AlInGaP2As (Pmm2)

This crystal was built from In2GaP2As (Imm2; itself made from InP by substitution) by making a 1 + 1 superlattice of In and Al (001) planes (on the ordered crystal's own axes).

How was it computed?
PBE: plane-wave DFT (VASP), gave the structure
G0W0@PBEsol: many-body GW (VASP), at the PBE geometry

Computing times, on virtual CPUs of a shared server
Method | k-points | One run
PBE (VASP) | 6×5×2 | not given
MS2 (GPAW) | 6×5×2 | 3.4 min on 8 CPUs
HSE06@PBE (GPAW) | 4×3×1 | 83 s on 2 CPUs
G0W0@PBEsol (VASP) | 3×2×1 | not given
One run is the wall time to compute the 12-atom cell from scratch, at fixed geometry with those k-points, plus any analysis of its bands, orbitals and charges, which differs between methods.

The G0W0@PBEsol gap is rough, as its k-mesh is coarse. The formation energy's elemental references include orthorhombic P.

Where are the atoms?
The crystal is orthorhombic (Pmm2). Its primitive cell in JSON:
{"lattice_angstrom": [[0.0, 4.0506, 0.0], [0.0, 0.0, 5.7278], [12.1523, 0.0, 0.0]], "species": ["P", "P", "P", "P", "Ga", "Ga", "As", "As", "Al", "Al", "In", "In"], "fractional": [[0.0, 0.2665, 0.157], [0.5, 0.7221, 0.67], [0.0, 0.2665, 0.843], [0.5, 0.7221, 0.33], [0.0, 0.0159, 0.0], [0.5, 0.5077, 0.5], [0.0, 0.2616, 0.5], [0.5, 0.7601, 0.0], [0.5, 0.4959, 0.1646], [0.5, 0.4959, 0.8354], [0.0, 0.9928, 0.676], [0.0, 0.9928, 0.324]]}

What does the calculation predict?
Property | PBE | G0W0@PBEsol
Band gap (eV) | 1.05 | 1.68
Formation energy (eV/atom) | −0.387 | n/a
Volume per atom (Å³) | 23.50 | n/a
Bulk modulus (GPa) | 67 | n/a

In PBE the gap is direct in this ordered cell; the valence edge is mainly P p and As p. The tight-binding model GFN1-xTB has no result, as it failed a test of convergence.

What is known of its stability?
At 0 K, PBE finds no imaginary vibration at the zone centre.